Relaxed structures: Ca2Hg3Ge

In Ca2Hg3Ge, every Ge atom was replaced by Si or Sn. Each began in the structure of Ca2Hg3Ge, and the atoms and the lattice relaxed within its symmetry.

Ca2Hg3Sn (R-3m), held on the lattice of Ca2Hg3Ge, relaxed in PBE (VASP):
{"group": "R-3m", "cell": {"a": 5.898, "c": 15.137}, "sites": [["Ca", "6c", 0, 0, 0.1245], ["Hg", "9e", 0, 0.5, 0], ["Sn", "3b", 0, 0, 0.5]]}
